Relaxed structures: CuSbS2

Films of CuSbS2 with (010) faces were cut to different thicknesses. Each has the bulk's composition, and bare surfaces. The in-plane lattice was held at the bulk's, and all atoms relaxed.

The (010) surface of CuSbS2 (Pnma), 3.8 Å film, relaxed in PBE (VASP):
16
Lattice="14.4884 0 0 0 6.134 0 0 0 14.9164" pbc="T T F"
S 11.764 1.459 6.351
S 9.968 4.526 6.351
S 0.937 1.713 6.724
S 6.307 4.78 6.724
Sb 6.098 1.286 6.78
Sb 1.146 4.353 6.78
Cu 9.784 2.401 7.055
Cu 11.949 5.468 7.055
Cu 2.54 0.666 7.861
Cu 4.704 3.733 7.861
Sb 13.342 1.781 8.136
Sb 8.391 4.848 8.136
S 8.181 1.354 8.192
S 13.551 4.421 8.192
S 4.52 1.608 8.565
S 2.724 4.675 8.565

The (010) surface of CuSbS2 (Pnma), 5.7 Å film, relaxed in PBE (VASP):
24
Lattice="14.4884 0 0 0 6.134 0 0 0 16.8327" pbc="T T F"
S 1.636 2.128 6.447
S 5.609 5.195 6.447
S 11.971 1.017 6.457
S 9.761 4.084 6.457
Sb 6.34 1.268 6.569
Sb 0.904 4.335 6.569
Cu 10.047 1.965 7.1
Cu 11.686 5.032 7.1
S 8.418 0.894 8.416
Sb 13.432 1.267 8.416
Cu 2.587 1.453 8.416
S 4.802 2.16 8.416
S 13.315 3.961 8.416
Sb 8.301 4.334 8.416
Cu 4.657 4.52 8.416
S 2.442 5.227 8.416
Cu 10.047 1.965 9.733
Cu 11.686 5.032 9.733
Sb 6.34 1.268 10.264
Sb 0.904 4.335 10.264
S 11.971 1.017 10.376
S 1.636 2.128 10.385
S 9.761 4.084 10.376
S 5.609 5.195 10.385

The (010) surface of CuSbS2 (Pnma), 7.7 Å film, relaxed in PBE (VASP):
32
Lattice="14.4884 0 0 0 6.134 0 0 0 18.7491" pbc="T T F"
S 11.876 0.914 6.185
S 9.856 3.981 6.185
S 1.562 2.179 6.607
S 5.683 5.246 6.607
Sb 6.302 1.413 6.924
Sb 0.942 4.48 6.924
Cu 9.973 1.886 6.984
Cu 11.76 4.953 6.984
Sb 13.563 1.296 7.872
Sb 8.17 4.363 7.872
S 8.46 0.822 8.248
S 13.272 3.889 8.248
Cu 2.519 1.379 8.538
Cu 4.725 4.446 8.538
S 4.704 2.157 8.763
S 2.54 5.224 8.763
S 11.949 0.91 9.986
S 9.784 3.977 9.986
Cu 9.763 1.688 10.211
Cu 11.969 4.755 10.211
S 1.216 2.245 10.501
S 6.028 5.312 10.501
Sb 6.319 1.771 10.877
Sb 0.926 4.838 10.877
Cu 2.729 1.181 11.765
Sb 13.546 1.654 11.825
Cu 4.515 4.248 11.765
Sb 8.186 4.721 11.825
S 8.806 0.888 12.142
S 12.927 3.955 12.142
S 4.632 2.153 12.564
S 2.612 5.22 12.564
